Relaxed structures: SrTa2O6

Films of SrTa2O6 with (11-20) faces were cut to different thicknesses. Each has the bulk's composition, and bare surfaces. Indices refer to the conventional cell of the ordered crystal (P-31m). The in-plane lattice was held at the bulk's, and all atoms relaxed.

SrTa2O6 (P-31m), relaxed in r2SCAN+D3(BJ)-ATM:
{"group": "P-31m", "cell": {"a": 5.31, "c": 5.268}, "sites": [["O", "6k", 0, 0.3817, 0.292], ["Sr", "1a", 0, 0, 0], ["Ta", "2d", "1/3", "2/3", 0.5]]}

The (11-20) surface of SrTa2O6 (P-31m), 5.3 Å film, relaxed in HSE06:
18
Lattice="5.3366 0 0 0 9.1964 0 0 0 17.6625" pbc="T T F"
O 1.028 2.656 6.665
O 1.028 6.541 6.665
O 2.808 0 6.856
Sr 4.929 4.598 7.031
Ta 1.947 1.528 7.703
Ta 1.947 7.669 7.703
O 3.565 2.595 8.033
O 3.565 6.601 8.033
O 0.783 0 8.273
O 4.554 4.598 9.389
O 1.771 2.003 9.629
O 1.771 7.193 9.629
Ta 3.39 3.071 9.96
Ta 3.39 6.126 9.96
Sr 0.408 0 10.631
O 2.529 4.598 10.806
O 4.309 1.942 10.998
O 4.309 7.254 10.998

The (11-20) surface of SrTa2O6 (P-31m), 5.3 Å film, relaxed in PBEsol:
18
Lattice="5.2804 0 0 0 9.1769 0 0 0 17.6625" pbc="T T F"
O 1.007 2.657 6.654
O 1.007 6.52 6.654
O 2.788 0 6.848
Sr 4.875 4.588 7.048
Ta 1.923 1.523 7.704
Ta 1.923 7.654 7.704
O 3.547 2.589 8.031
O 3.547 6.588 8.031
O 0.743 0 8.267
O 4.537 4.588 9.396
O 1.733 1.999 9.631
O 1.733 7.178 9.631
Ta 3.357 3.065 9.958
Ta 3.357 6.112 9.958
Sr 0.405 0 10.614
O 2.493 4.588 10.814
O 4.273 1.932 11.009
O 4.273 7.245 11.009

The (11-20) surface of SrTa2O6 (P-31m), 5.3 Å film, relaxed in r2SCAN:
18
Lattice="5.3057 0 0 0 9.2049 0 0 0 17.6625" pbc="T T F"
O 1.029 2.661 6.647
O 1.029 6.544 6.647
O 2.806 0 6.858
Sr 4.893 4.602 7.027
Ta 1.934 1.528 7.701
Ta 1.934 7.677 7.701
O 3.564 2.588 8.036
O 3.564 6.617 8.036
O 0.757 0 8.261
O 4.549 4.602 9.401
O 1.742 2.014 9.627
O 1.742 7.191 9.627
Ta 3.372 3.075 9.961
Ta 3.372 6.13 9.961
Sr 0.413 0 10.636
O 2.499 4.602 10.805
O 4.277 1.942 11.015
O 4.277 7.263 11.015

The (11-20) surface of SrTa2O6 (P-31m), 5.3 Å film, relaxed in r2SCAN+D3(BJ)-ATM:
18
Lattice="5.2683 0 0 0 9.1973 0 0 0 17.6625" pbc="T T F"
O 1.031 2.664 6.635
O 1.031 6.533 6.635
O 2.796 0 6.855
Sr 4.856 4.599 7.027
Ta 1.922 1.527 7.697
Ta 1.922 7.671 7.697
O 3.554 2.577 8.044
O 3.554 6.62 8.044
O 0.744 0 8.256
O 4.524 4.599 9.406
O 1.714 2.021 9.619
O 1.714 7.176 9.619
Ta 3.347 3.072 9.965
Ta 3.347 6.125 9.965
Sr 0.412 0 10.635
O 2.472 4.599 10.807
O 4.238 1.934 11.027
O 4.238 7.263 11.027

The (11-20) surface of SrTa2O6 (P-31m), 7.9 Å film, relaxed in HSE06:
27
Lattice="5.3366 0 0 0 9.1964 0 0 0 20.3116" pbc="T T F"
O 1.026 2.708 6.57
O 1.026 6.488 6.57
O 2.975 0 6.875
Ta 1.929 1.528 7.542
Ta 1.929 7.669 7.542
O 0.697 0 7.793
Sr 5.158 4.598 7.767
O 3.356 2.734 8.308
O 3.356 6.462 8.308
O 1.339 1.853 9.402
O 1.339 7.343 9.402
O 1.435 4.598 9.908
Sr 0 0 10.156
Ta 2.668 3.049 10.156
Ta 2.668 6.148 10.156
O 3.902 4.598 10.404
O 3.997 1.853 10.91
O 3.997 7.343 10.91
O 1.981 2.734 12.004
O 1.981 6.462 12.004
O 4.64 0 12.519
Sr 0.178 4.598 12.545
Ta 3.407 1.528 12.769
Ta 3.407 7.669 12.769
O 2.362 0 13.436
O 4.31 2.708 13.741
O 4.31 6.488 13.741

The (11-20) surface of SrTa2O6 (P-31m), 7.9 Å film, relaxed in PBEsol:
27
Lattice="5.2804 0 0 0 9.1769 0 0 0 20.3116" pbc="T T F"
O 0.99 2.716 6.572
O 0.99 6.461 6.572
O 2.934 0 6.844
Ta 1.9 1.525 7.541
Ta 1.9 7.652 7.541
O 0.657 0 7.802
Sr 5.112 4.588 7.82
O 3.333 2.722 8.305
O 3.333 6.455 8.305
O 1.292 1.864 9.398
O 1.292 7.313 9.398
O 1.394 4.588 9.944
Sr 0 0 10.156
Ta 2.64 3.038 10.156
Ta 2.64 6.139 10.156
O 3.886 4.588 10.368
O 3.988 1.864 10.914
O 3.988 7.313 10.914
O 1.947 2.722 12.006
O 1.947 6.455 12.006
O 4.624 0 12.51
Sr 0.169 4.588 12.491
Ta 3.381 1.525 12.771
Ta 3.381 7.652 12.771
O 2.347 0 13.468
O 4.29 2.716 13.74
O 4.29 6.461 13.74

The (11-20) surface of SrTa2O6 (P-31m), 7.9 Å film, relaxed in r2SCAN:
27
Lattice="5.3057 0 0 0 9.2049 0 0 0 20.3116" pbc="T T F"
O 1.033 2.715 6.552
O 1.033 6.49 6.552
O 2.979 0 6.864
Ta 1.927 1.528 7.532
Ta 1.927 7.677 7.532
O 0.687 0 7.781
Sr 5.141 4.602 7.794
O 3.36 2.726 8.311
O 3.36 6.479 8.311
O 1.311 1.872 9.387
O 1.311 7.333 9.387
O 1.415 4.602 9.921
Sr 0 0 10.156
Ta 2.653 3.048 10.156
Ta 2.653 6.157 10.156
O 3.89 4.602 10.391
O 3.995 1.872 10.925
O 3.995 7.333 10.925
O 1.946 2.726 12.001
O 1.946 6.479 12.001
O 4.619 0 12.531
Sr 0.165 4.602 12.518
Ta 3.379 1.528 12.779
Ta 3.379 7.677 12.779
O 2.326 0 13.447
O 4.272 2.715 13.76
O 4.272 6.49 13.76

The (11-20) surface of SrTa2O6 (P-31m), 7.9 Å film, relaxed in r2SCAN+D3(BJ)-ATM:
27
Lattice="5.2683 0 0 0 9.1973 0 0 0 20.3116" pbc="T T F"
O 1.033 2.714 6.543
O 1.033 6.484 6.543
O 2.974 0 6.865
Ta 1.92 1.527 7.53
Ta 1.92 7.671 7.53
O 0.68 0 7.777
Sr 5.111 4.599 7.789
O 3.35 2.722 8.314
O 3.35 6.475 8.314
O 1.295 1.873 9.38
O 1.295 7.324 9.38
O 1.4 4.599 9.913
Sr 0 0 10.156
Ta 2.634 3.045 10.156
Ta 2.634 6.152 10.156
O 3.868 4.599 10.399
O 3.974 1.873 10.932
O 3.974 7.324 10.932
O 1.918 2.722 11.997
O 1.918 6.475 11.997
O 4.589 0 12.534
Sr 0.158 4.599 12.522
Ta 3.348 1.527 12.782
Ta 3.348 7.671 12.782
O 2.294 0 13.447
O 4.235 2.714 13.768
O 4.235 6.484 13.768

The (11-20) surface of SrTa2O6 (P-31m), 10.6 Å film, relaxed in HSE06:
36
Lattice="5.3366 0 0 0 9.1964 0 0 0 22.9607" pbc="T T F"
O 0.652 2.678 6.62
O 0.652 6.519 6.62
O 2.526 0 6.825
Ta 1.557 1.509 7.601
Ta 1.557 7.687 7.601
Sr 4.911 4.598 7.777
O 0.361 0 8.018
O 3.075 2.679 8.267
O 3.075 6.517 8.267
O 1.043 1.924 9.473
O 1.043 7.273 9.473
O 1.283 4.598 9.836
Ta 2.502 3.03 10.097
Ta 2.502 6.167 10.097
O 3.744 4.598 10.292
Sr 5.318 0 10.621
O 3.604 1.689 10.975
O 3.604 7.507 10.975
O 1.732 2.909 11.986
O 1.732 6.287 11.986
Sr 0.018 4.598 12.34
O 1.593 0 12.669
Ta 2.834 1.568 12.864
Ta 2.834 7.628 12.864
O 4.053 0 13.125
O 4.294 2.674 13.487
O 4.294 6.522 13.487
O 2.261 1.919 14.694
O 2.261 7.277 14.694
O 4.976 4.598 14.942
Sr 0.425 0 15.183
Ta 3.779 3.089 15.36
Ta 3.779 6.108 15.36
O 2.811 4.598 16.136
O 4.684 1.92 16.341
O 4.684 7.276 16.341

The (11-20) surface of SrTa2O6 (P-31m), 10.6 Å film, relaxed in PBEsol:
36
Lattice="5.2804 0 0 0 9.1769 0 0 0 22.9607" pbc="T T F"
O 0.586 2.674 6.631
O 0.586 6.503 6.631
O 2.452 0 6.794
Ta 1.51 1.507 7.61
Ta 1.51 7.67 7.61
Sr 4.851 4.588 7.823
O 0.314 0 8.065
O 3.033 2.672 8.258
O 3.033 6.505 8.258
O 0.983 1.94 9.484
O 0.983 7.237 9.484
O 1.235 4.588 9.854
Ta 2.464 3.02 10.096
Ta 2.464 6.157 10.096
O 3.714 4.588 10.27
Sr 0.002 0 10.649
O 3.568 1.67 10.965
O 3.568 7.507 10.965
O 1.713 2.918 11.996
O 1.713 6.259 11.996
Sr 5.278 4.588 12.312
O 1.567 0 12.691
Ta 2.816 1.568 12.865
Ta 2.816 7.609 12.865
O 4.045 0 13.107
O 4.298 2.649 13.477
O 4.298 6.528 13.477
O 2.248 1.916 14.703
O 2.248 7.26 14.703
O 4.967 4.588 14.896
Sr 0.429 0 15.138
Ta 3.77 3.082 15.35
Ta 3.77 6.095 15.35
O 2.829 4.588 16.167
O 4.695 1.914 16.33
O 4.695 7.263 16.33

The (11-20) surface of SrTa2O6 (P-31m), 10.6 Å film, relaxed in r2SCAN:
36
Lattice="5.3057 0 0 0 9.2049 0 0 0 22.9607" pbc="T T F"
O 0.633 2.676 6.605
O 0.633 6.529 6.605
O 2.502 0 6.804
Ta 1.541 1.51 7.595
Ta 1.541 7.695 7.595
Sr 4.886 4.602 7.794
O 0.342 0 8.03
O 3.066 2.676 8.259
O 3.066 6.529 8.259
O 1.008 1.947 9.466
O 1.008 7.258 9.466
O 1.262 4.602 9.835
Ta 2.485 3.03 10.091
Ta 2.485 6.175 10.091
O 3.729 4.602 10.281
Sr 0.001 0 10.634
O 3.582 1.68 10.969
O 3.582 7.525 10.969
O 1.724 2.922 11.991
O 1.724 6.283 11.991
Sr 5.305 4.602 12.327
O 1.576 0 12.68
Ta 2.821 1.572 12.87
Ta 2.821 7.633 12.87
O 4.044 0 13.126
O 4.297 2.655 13.494
O 4.297 6.55 13.494
O 2.24 1.926 14.702
O 2.24 7.279 14.702
O 4.963 4.602 14.931
Sr 0.42 0 15.166
Ta 3.765 3.092 15.366
Ta 3.765 6.113 15.366
O 2.803 4.602 16.157
O 4.672 1.927 16.355
O 4.672 7.278 16.355

The (11-20) surface of SrTa2O6 (P-31m), 10.6 Å film, relaxed in r2SCAN+D3(BJ)-ATM:
36
Lattice="5.2683 0 0 0 9.1973 0 0 0 22.9607" pbc="T T F"
O 0.637 2.673 6.597
O 0.637 6.524 6.597
O 2.5 0 6.801
Ta 1.54 1.509 7.591
Ta 1.54 7.688 7.591
Sr 4.856 4.599 7.798
O 0.343 0 8.028
O 3.06 2.674 8.261
O 3.06 6.523 8.261
O 0.995 1.953 9.459
O 0.995 7.244 9.459
O 1.25 4.599 9.835
Ta 2.47 3.029 10.091
Ta 2.47 6.169 10.091
O 3.713 4.599 10.281
Sr 0.006 0 10.624
O 3.559 1.674 10.971
O 3.559 7.524 10.971
O 1.709 2.925 11.99
O 1.709 6.272 11.99
Sr 5.262 4.599 12.337
O 1.555 0 12.68
Ta 2.799 1.57 12.869
Ta 2.799 7.627 12.869
O 4.018 0 13.126
O 4.274 2.646 13.502
O 4.274 6.552 13.502
O 2.208 1.925 14.7
O 2.208 7.273 14.7
O 4.926 4.599 14.933
Sr 0.413 0 15.163
Ta 3.728 3.089 15.37
Ta 3.728 6.108 15.37
O 2.768 4.599 16.16
O 4.632 1.925 16.363
O 4.632 7.272 16.363
